Relaxed structures: Ag2TlBiCl6

In Ag2TlBiCl6, a fraction x of the Ag atoms was replaced by Au. Every composition used one cell of 10 atoms with 2 of these sites, and the atoms and the lattice relaxed.

Ag2TlBiCl6 (R3), relaxed in AM05 (Quantum ESPRESSO):
{"group": "R3", "cell": {"a": 7.128, "c": 19.129}, "sites": [["Ag", "3a", 0, 0, 0.2794], ["Ag", "3a", 0, 0, 0.8039], ["Bi", "3a", 0, 0, 0.4799], ["Cl", "9b", 0.002, 0.3473, 0.5492], ["Cl", "9b", 0.0183, 0.595, 0.057], ["Tl", "3a", 0, 0, 0.9987]]}

AgAuTlBiCl6 (R3), unstable to distortion according to a learned potential, relaxed in AM05 (Quantum ESPRESSO):
{"group": "R3", "cell": {"a": 7.279, "c": 19.192}, "sites": [["Ag", "3a", 0, 0, 0.7243], ["Au", "3a", 0, 0, 0.1297], ["Bi", "3a", 0, 0, 0.5359], ["Cl", "9b", 0.0096, 0.3176, 0.7971], ["Cl", "9b", 0.0988, 0.7392, 0.2877], ["Tl", "3a", 0, 0, 0.975]]}

AgAuTlBiCl6 (R3), unstable to distortion according to a learned potential, relaxed in r2SCAN (our DFT code):
{"group": "R3", "cell": {"a": 7.272, "c": 19.06}, "sites": [["Ag", "3a", 0, 0, 0.7224], ["Au", "3a", 0, 0, 0.1327], ["Bi", "3a", 0, 0, 0.5357], ["Cl", "9b", 0.0072, 0.3128, 0.7983], ["Cl", "9b", 0.0999, 0.7487, 0.287], ["Tl", "3a", 0, 0, 0.9726]]}

Au2TlBiCl6 (R-3), unstable to distortion according to a learned potential, relaxed in PBEsol (our DFT code):
{"group": "R-3", "cell": {"a": 7.054, "c": 21.254}, "sites": [["Au", "6c", 0, 0, 0.2645], ["Bi", "3a", 0, 0, 0], ["Cl", "18f", 0.0005, 0.3167, 0.0733], ["Tl", "3b", 0, 0, 0.5]]}
